Relaxed structures: La3Ti2AlO9

In La3Ti2AlO9, every La atom was replaced by Ga, Y or In. Each began in the structure of La3Ti2AlO9, and the atoms and the lattice relaxed within its symmetry.

Y3Ti2AlO9 (P-3m1), held on the lattice of La3Ti2AlO9, spin-polarized, relaxed in PBE (VASP):
{"group": "P-3m1", "cell": {"a": 5.528, "c": 6.781}, "sites": [["Al", "1a", 0, 0, 0], ["O", "3f", 0, 0.5, 0.5], ["O", "6i", 0.1655, 0.331, 0.8447], ["Ti", "2d", "1/3", "2/3", 0.6589], ["Y", "1b", 0, 0, 0.5], ["Y", "2d", "1/3", "2/3", 0.1255]]}
